VWN2 (Amm2)

This crystal was modelled from TaWN2 (Amm2; itself made from WN by substitution) by replacing Ta by V.

Method
Structure relaxed by PBEsol in the program GPAW. Relaxed separately: the machine-learned potential PET-OMat-S.

Computing times, on virtual CPUs of a shared server
Method | k-points | One run
PBEsol (GPAW) | 13×8×8 | 2.9 min on 8 CPUs
PET-OMat-S | n/a | under 1 s on 1 CPU
One run is the wall time to compute the 8-atom cell from scratch, at fixed geometry with those k-points, plus any analysis of its bands, orbitals and charges, which differs between methods.

The density of states is a broadened average over interpolated bands, and can be 20% or more from the value at the Fermi level itself.

Structure
data_VWN2
_symmetry_space_group_name_H-M 'Amm2'
_symmetry_Int_Tables_number 38
_cell_length_a 2.803
_cell_length_b 5.472
_cell_length_c 9.682
_cell_angle_alpha 90
_cell_angle_beta 90
_cell_angle_gamma 90
loop_
_atom_site_label
_atom_site_fract_x
_atom_site_fract_y
_atom_site_fract_z
N1 0.5 0.2463 0.3333
N2 0 0.2504 0.0834
V1 0 0 0.2517
V2 0.5 0 0.4978
W1 0 0 0.7485
W2 0.5 0 0.002

Stability
At 0 K, PET-OMat-S finds no imaginary vibration in a supercell of 16 atoms.

Properties
Method | Formation energy (eV/atom) | Volume per atom (Å³) | Bulk modulus (GPa) | Density of states at E_F (states/eV per atom)
PBEsol | −0.905 | 9.28 | n/a | 0.48
PET-OMat-S | −0.813 | 9.52 | 358 | n/a

It has no band gap in PBEsol, and the states at the Fermi level are mainly V d and W d. Local-orbital PBEsol in the program SIESTA disagrees on the formation energy, giving −1.137 eV/atom.